Relaxed structures: Pb2SnSSe2

In Pb2SnSSe2, one Sn atom in 4 was replaced by Ag, Sb or Bi. All runs used one cell of 24 atoms, in which the atoms and the lattice relaxed.

Ag substituting for Sn in Pb2SnSSe2 (P-3m1), 1 in 4, relaxed in r2SCAN:
{"group": "P-3m1", "cell": {"a": 8.454, "c": 10.476}, "sites": [["Ag", "1b", 0, 0, 0.5], ["Pb", "2d", "1/3", "2/3", 0.1682], ["Pb", "6i", 0.1656, 0.3312, 0.837], ["S", "1a", 0, 0, 0], ["S", "3e", 0, 0.5, 0], ["Se", "2d", "1/3", "2/3", 0.6628], ["Se", "6i", 0.1645, 0.3291, 0.341], ["Sn", "3f", 0, 0.5, 0.5]]}

Ag substituting for Sn in Pb2SnSSe2 (P-3m1), 1 in 4, relaxed in PBEsol:
{"group": "P-3m1", "cell": {"a": 8.341, "c": 10.371}, "sites": [["Ag", "1b", 0, 0, 0.5], ["Pb", "2d", "1/3", "2/3", 0.1693], ["Pb", "6i", 0.1657, 0.3315, 0.8375], ["S", "1a", 0, 0, 0], ["S", "3e", 0, 0.5, 0], ["Se", "2d", "1/3", "2/3", 0.6632], ["Se", "6i", 0.1628, 0.3257, 0.3424], ["Sn", "3f", 0, 0.5, 0.5]]}

Sb substituting for Sn in Pb2SnSSe2 (P-3m1), 1 in 4, relaxed in r2SCAN:
{"group": "P-3m1", "cell": {"a": 8.605, "c": 10.389}, "sites": [["Pb", "2d", "1/3", "2/3", 0.1568], ["Pb", "6i", 0.1665, 0.333, 0.8384], ["S", "1a", 0, 0, 0], ["S", "3e", 0, 0.5, 0], ["Sb", "1b", 0, 0, 0.5], ["Se", "2d", "1/3", "2/3", 0.6641], ["Se", "6i", 0.1634, 0.3267, 0.3402], ["Sn", "3f", 0, 0.5, 0.5]]}

Sb substituting for Sn in Pb2SnSSe2 (P-3m1), 1 in 4, relaxed in PBEsol:
{"group": "P-3m1", "cell": {"a": 8.504, "c": 10.261}, "sites": [["Pb", "2d", "1/3", "2/3", 0.1578], ["Pb", "6i", 0.1666, 0.3333, 0.8391], ["S", "1a", 0, 0, 0], ["S", "3e", 0, 0.5, 0], ["Sb", "1b", 0, 0, 0.5], ["Se", "2d", "1/3", "2/3", 0.6641], ["Se", "6i", 0.1636, 0.3272, 0.3398], ["Sn", "3f", 0, 0.5, 0.5]]}

Bi substituting for Sn in Pb2SnSSe2 (P-3m1), 1 in 4, relaxed in r2SCAN:
{"group": "P-3m1", "cell": {"a": 8.628, "c": 10.402}, "sites": [["Bi", "1b", 0, 0, 0.5], ["Pb", "2d", "1/3", "2/3", 0.1544], ["Pb", "6i", 0.1667, 0.3334, 0.8388], ["S", "1a", 0, 0, 0], ["S", "3e", 0, 0.5, 0], ["Se", "2d", "1/3", "2/3", 0.6642], ["Se", "6i", 0.1655, 0.331, 0.3379], ["Sn", "3f", 0, 0.5, 0.5]]}

Bi substituting for Sn in Pb2SnSSe2 (P-3m1), 1 in 4, relaxed in PBEsol:
{"group": "P-3m1", "cell": {"a": 8.525, "c": 10.277}, "sites": [["Bi", "1b", 0, 0, 0.5], ["Pb", "2d", "1/3", "2/3", 0.1547], ["Pb", "6i", 0.1667, 0.3335, 0.8393], ["S", "1a", 0, 0, 0], ["S", "3e", 0, 0.5, 0], ["Se", "2d", "1/3", "2/3", 0.6641], ["Se", "6i", 0.1661, 0.3322, 0.3373], ["Sn", "3f", 0, 0.5, 0.5]]}
